Ga3Al3P4As2 (P3m1)

The starting structure is that of GaP (F-43m), with 1/3 of the P replaced by As and 1/2 of the Ga replaced by Al in one ordered arrangement.

Our DFT code relaxed the cell in r2SCAN, with our DFT code's soft PAW datasets, plane waves to 500 eV, Gaussian smearing of 0.1 eV. That geometry also served for the hybrid HSE06 (VASP).

Computing times, on virtual CPUs of a shared AMD EPYC server
Method | k-points | One run
r2SCAN (our DFT code) | 8×8×2 | 72 s on 1 CPU
MS2 (GPAW) | 8×8×2 | not given
rMS-RPBEl (VASP) | 8×8×2 | not given
HSE06 (VASP) | 8×8×2 | not given
HSE06 (our DFT code) | 8×8×2 | 96 s on 4 CPUs
HSE12 (VASP) | 4×4×1 | not given
One run is the wall time to compute the 12-atom cell from scratch, at fixed geometry with those k-points, plus any analysis of its bands, orbitals and charges, which differs between methods. HSE06 (VASP) takes its exact exchange from every second k-point along each axis.

The formation energy's elemental references include orthorhombic P. For the thermal conductivity, force constants were fitted to randomly displaced supercells, with k-meshes of their own, for the phonons' Boltzmann equation with three-phonon, four-phonon and isotope scattering. The crystal is perfect, ordered and at its 0 K volume, and conduction and scattering by electrons are left out. With r2SCAN or PBEsol, half of about 90 measured crystals came within a fifth and nine in ten within a factor of 2, not counting the softest and most anharmonic, for which no value is given. A random alloy can conduct several times less than an ordered one, and tens of times less if its masses differ widely. A learned potential lacks long-range dipole forces, and is typically 10 to 25% from DFT.

data_Ga3Al3P4As2
_symmetry_space_group_name_H-M 'P3m1'
_symmetry_Int_Tables_number 156
_cell_length_a 3.913
_cell_length_b 3.913
_cell_length_c 19.169
_cell_angle_alpha 90
_cell_angle_beta 90
_cell_angle_gamma 120
loop_
_atom_site_label
_atom_site_fract_x
_atom_site_fract_y
_atom_site_fract_z
Al1 0.6667 0.3333 0.3361
Al2 0 0 0.5001
Al3 0.6667 0.3333 0.8364
P1 0 0 0.1235
P2 0.6667 0.3333 0.46
P3 0 0 0.6237
P4 0.6667 0.3333 0.96
Ga1 0 0 0.0003
Ga2 0.3333 0.6667 0.1633
Ga3 0.3333 0.6667 0.6638
As1 0.3333 0.6667 0.2911
As2 0.3333 0.6667 0.7916

Property | Method and value
Band gap (eV) | r2SCAN gives 1.76, HSE06 gives 2.16
Formation energy (eV/atom) | r2SCAN gives −0.592
Volume per atom (Å³) | r2SCAN gives 21.18
Mean lattice thermal conductivity at 300 K (W/(m K)) | r2SCAN gives 41.7

In r2SCAN the gap is indirect; the valence edge is mainly As p and P p. PBEsol in our DFT code disagrees on the formation energy, giving −0.440 eV/atom.

At 0 K, r2SCAN finds no imaginary vibration at the zone centre.